Relaxed structures: W2VS4Se2

In W2VS4Se2, the spins of the V atoms were started parallel, alternating in sign from one plane of V to the next, or absent. Indices refer to the conventional cell of the ordered crystal (P3m1). The atoms, the lattice and the sizes of the moments relaxed in each state.

W2VS4Se2 (P3m1), spins alternating (0001) planes, relaxed in rev-vdW-DF2 (VASP):
{"group": "P3m1", "cell": {"a": 3.206, "c": 19.323}, "sites": [["S", "1a", 0, 0, 0.5917], ["S", "1a", 0, 0, 0.7536], ["S", "1b", "1/3", "2/3", 0.2724], ["S", "1b", "1/3", "2/3", 0.4344], ["Se", "1b", "1/3", "2/3", 0.0831], ["Se", "1b", "1/3", "2/3", 0.9145], ["V", "1a", 0, 0, 0.9987], ["W", "1a", 0, 0, 0.3534], ["W", "1b", "1/3", "2/3", 0.6727]]}

W2VS4Se2 (started in P3m1), spins alternating (10-10) planes, relaxed in rev-vdW-DF2 (VASP):
{"group": "Cm", "cell": {"a": 5.55, "b": 3.204, "c": 19.295, "beta": 90.03}, "sites": [["S", "2a", 0.0001, 0, 0.7541], ["S", "2a", 0.3327, 0, 0.272], ["S", "2a", 0.333, 0, 0.4342], ["S", "2a", 0.4998, 0.5, 0.5919], ["Se", "2a", 0.3336, 0, 0.9145], ["Se", "2a", 0.334, 0, 0.0829], ["V", "2a", 0.0005, 0, 0.9986], ["W", "2a", 0.3333, 0, 0.673], ["W", "2a", 0.4995, 0.5, 0.3531]]}

W2VS4Se2 (P3m1), no spin, relaxed in rev-vdW-DF2 (VASP):
{"group": "P3m1", "cell": {"a": 3.204, "c": 19.296}, "sites": [["S", "1a", 0, 0, 0.5919], ["S", "1a", 0, 0, 0.7541], ["S", "1b", "1/3", "2/3", 0.272], ["S", "1b", "1/3", "2/3", 0.4342], ["Se", "1b", "1/3", "2/3", 0.083], ["Se", "1b", "1/3", "2/3", 0.9146], ["V", "1a", 0, 0, 0.9986], ["W", "1a", 0, 0, 0.3531], ["W", "1b", "1/3", "2/3", 0.673]]}
